Relaxed structures: InAl4P3As2

One point defect at a time was put into InAl4P3As2: P vacancy (site 2 of 3); P vacancy (site 3 of 3); H interstitial. The perfect cell has 30 atoms. Its lattice was held, and the atoms relaxed.

A neutral P vacancy (site 2 of 3) in InAl4P3As2 (Cm), 30-atom cell, spin-polarized, relaxed in PBE (VASP):
29
Lattice="6.6572 -6.0145 0.0018 6.6572 6.0145 0.0018 -4.8393 0 8.5555" pbc="T T T"
Al 6.614 -2.002 0.039
Al 13.272 -0.003 0.041
As 9.057 2.005 0.586
As 9.029 -1.934 0.67
As 2.372 -0.071 0.668
Al 3.181 2.005 1.624
Al 3.129 -2.079 1.943
Al 9.786 0.074 1.945
P 5.488 2.005 2.078
P 5.547 -2.095 2.18
P -1.11 0.09 2.178
Al 6.071 -0.019 3.281
Al 6.071 4.028 3.281
Al 6.563 -4.01 3.525
P 1.735 -2.052 3.901
P 8.392 0.047 3.903
Al 2.113 0.067 4.982
Al 2.113 3.943 4.982
Al 2.366 -4.01 5.135
As 4.622 0.034 5.295
As 4.622 3.975 5.295
As 4.846 -4.01 5.355
In 5.485 2.005 6.806
In 5.439 -1.963 6.858
In -1.218 -0.042 6.857
P 1.373 -4.01 7.314
P 1.331 -0.014 7.28
P 1.331 4.024 7.28
Al 1.799 2.005 8.514

A neutral P vacancy (site 3 of 3) in InAl4P3As2 (Cm), 30-atom cell, spin-polarized, relaxed in PBE (VASP):
29
Lattice="6.6572 -6.0145 0.0018 6.6572 6.0145 0.0018 -4.8393 0 8.5555" pbc="T T T"
As 9.08 -1.947 0.561
As 2.422 -0.058 0.56
Al 6.531 2.005 0.559
As 9.029 2.005 0.65
Al 2.687 2.005 1.807
Al 3.09 -2.025 1.922
Al 9.747 0.02 1.924
P 5.483 -5.991 2.076
P 5.483 -2.028 2.076
Al 6.151 0.089 3.024
Al 6.151 3.921 3.024
Al 6.064 -4.01 3.301
P 1.753 -1.994 3.916
P 8.41 -0.011 3.918
P 1.733 2.005 3.962
Al 2.308 -4.01 5.112
Al 2.349 -0.002 5.189
As 4.826 0.038 5.197
Al 2.349 4.012 5.189
As 4.826 3.971 5.197
As 4.763 -4.01 5.378
In 5.576 -1.956 6.784
In -1.081 -0.049 6.782
In 5.439 2.005 6.835
P 1.336 -4.01 7.293
P 1.4 0.091 7.424
P 1.4 3.919 7.424
Al 1.787 -2.001 8.537
Al 8.445 -0.004 8.539

A neutral H interstitial in InAl4P3As2 (Cm), 30-atom cell, relaxed in PBE (VASP):
31
Lattice="6.6572 -6.0145 0.0018 6.6572 6.0145 0.0018 -4.8393 0 8.5555" pbc="T T T"
Al 6.638 -5.975 0.025
Al 6.631 -2.005 0.017
Al 6.638 1.966 0.025
As 2.368 0.001 0.627
As 9.025 2.004 0.628
As 9.013 -2.005 0.717
Al 3.012 -2.005 1.892
Al 9.719 0.018 1.899
Al 3.062 1.987 1.897
P 5.398 -2.005 2.068
P 12.109 -0.002 2.09
P 5.452 2.007 2.088
Al 6.086 -3.99 3.224
Al 6.086 -0.02 3.224
Al 6.093 4.01 3.28
P 1.742 -2.005 3.914
P 8.376 -0.015 3.88
P 1.719 2.019 3.878
Al 2.358 4.01 5.049
Al 2.291 -4.037 5.093
Al 2.291 0.028 5.093
As 4.748 -4.131 5.269
As 4.748 0.122 5.269
As 4.792 4.01 5.369
In 4.405 -2.005 6.675
In -1.157 -0.002 6.903
In 5.501 2.007 6.905
H 6.76 -2.005 7.088
P 1.37 -4.004 7.302
P 1.37 -0.006 7.302
P 1.516 4.01 7.312
